Computed properties of HfZrCu (I4mm)

The starting structure is that of CuZr2 (I4/mmm), with 1/2 of the Zr replaced by Hf in one ordered arrangement.

The geometry is from PBEsol (420 eV cutoff) under symmetry constraints. Single-point runs followed with r2SCAN+SOC. Values from the machine-learned potential PET-MAD-S 1.6 follow a separate relaxation.

Computing times, on virtual CPUs of a shared Intel Xeon (Granite Rapids) server
Method | k-points | One run
PBEsol | 12×12×12 | 72 s on 1 CPU
r2SCAN+SOC | 12×12×12 | 10 min on 1 CPU
PET-MAD-S 1.6 | n/a | under 1 s on 1 CPU
One run is the wall time to compute the 3-atom cell from scratch, at fixed geometry with those k-points, plus any analysis of its bands, orbitals and charges, which differs between methods.

The density of states is a broadened average over interpolated bands, and can be 20% or more from the value at the Fermi level itself. The Fermi velocity is from interpolated bands, which at times puts it 10 to 20% too low.

Property | PBEsol | r2SCAN+SOC | PET-MAD-S 1.6
Formation energy (eV/atom) | −0.150 | n/a | −0.140
Volume per atom (Å³) | 18.39 | n/a | 18.88
Bulk modulus (GPa) | 124 | n/a | 103
Density of states at E_F (states/eV per atom) | 0.54 | 0.48 | n/a
Shear modulus (GPa) | 55 | n/a | 46
Debye temperature from elasticity (K) | 295 | n/a | 272
Highest phonon at Γ (cm⁻¹) | 192 | n/a | 186
Mean Fermi velocity (10⁵ m/s) | 4.1 | 4.1 | n/a

It has no band gap in PBEsol, and the states at the Fermi level are mainly Zr d and Hf d.

At 0 K, PBEsol finds no imaginary vibration at the zone centre.

The crystal is tetragonal (I4mm). Its primitive cell in JSON:
{"lattice_angstrom": [[0.0, -3.1594, 0.0], [-3.1594, 0.0, 0.0], [1.5797, -1.5797, -5.5281]], "species": ["Cu", "Zr", "Hf"], "fractional": [[0.0048, 0.9952, 0.9905], [0.3429, 0.6571, 0.3143], [0.6524, 0.3476, 0.6952]]}